Relaxed structures: CoPtSi

Films of CoPtSi with (110) faces were cut to different thicknesses. Each has the bulk's composition, and bare surfaces. The in-plane lattice was held at the bulk's, and all atoms relaxed.

CoPtSi (F-43m), relaxed in PBEsol (VASP):
{"group": "F-43m", "cell": {"a": 5.451}, "sites": [["Co", "4c", 0.25, 0.25, 0.25], ["Pt", "4d", 0.25, 0.25, 0.75], ["Si", "4a", 0, 0, 0]]}

The (110) surface of CoPtSi (F-43m), 3.9 Å film, spin-polarized, relaxed in PBEsol (VASP):
6
Lattice="5.4509 0 0 0 3.8544 0 0 0 14.9272" pbc="T T F"
Si 2.744 1.927 6.433
Pt 1.353 0 6.533
Co 4.079 0 6.579
Co 1.353 1.927 8.348
Pt 4.079 1.927 8.394
Si 0.019 0 8.494

The (110) surface of CoPtSi (F-43m), 5.8 Å film, spin-polarized, relaxed in PBEsol (VASP):
9
Lattice="5.4509 0 0 0 3.8544 0 0 0 16.8544" pbc="T T F"
Pt 1.365 0 6.517
Si 2.721 1.927 6.486
Co 4.099 0 6.576
Si 0.024 0 8.427
Co 1.336 1.927 8.427
Pt 4.074 1.927 8.427
Pt 1.365 0 10.338
Co 4.099 0 10.279
Si 2.721 1.927 10.368

The (110) surface of CoPtSi (F-43m), 7.7 Å film, spin-polarized, relaxed in PBEsol (VASP):
12
Lattice="5.4509 0 0 0 3.8544 0 0 0 18.7816" pbc="T T F"
Pt 1.349 0 6.522
Si 2.728 1.927 6.471
Co 4.094 0 6.576
Co 1.359 1.927 8.423
Pt 4.087 1.927 8.421
Si 0.01 0 8.452
Si 2.735 1.927 10.329
Pt 1.361 0 10.361
Co 4.085 0 10.359
Co 1.369 1.927 12.206
Si 0.003 0 12.31
Pt 4.074 1.927 12.259

The (110) surface of CoPtSi (F-43m), 9.6 Å film, relaxed in PBEsol (VASP):
15
Lattice="5.4509 0 0 0 3.8544 0 0 0 20.7087" pbc="T T F"
Pt 1.368 0 6.534
Si 2.752 1.927 6.474
Co 4.096 0 6.585
Si 5.447 0 8.437
Co 1.355 1.927 8.42
Pt 4.077 1.927 8.441
Pt 1.355 0 10.354
Co 4.079 0 10.354
Si 2.712 1.927 10.354
Si 5.447 0 12.271
Co 1.355 1.927 12.288
Pt 4.077 1.927 12.268
Co 4.096 0 14.124
Pt 1.368 0 14.174
Si 2.752 1.927 14.235
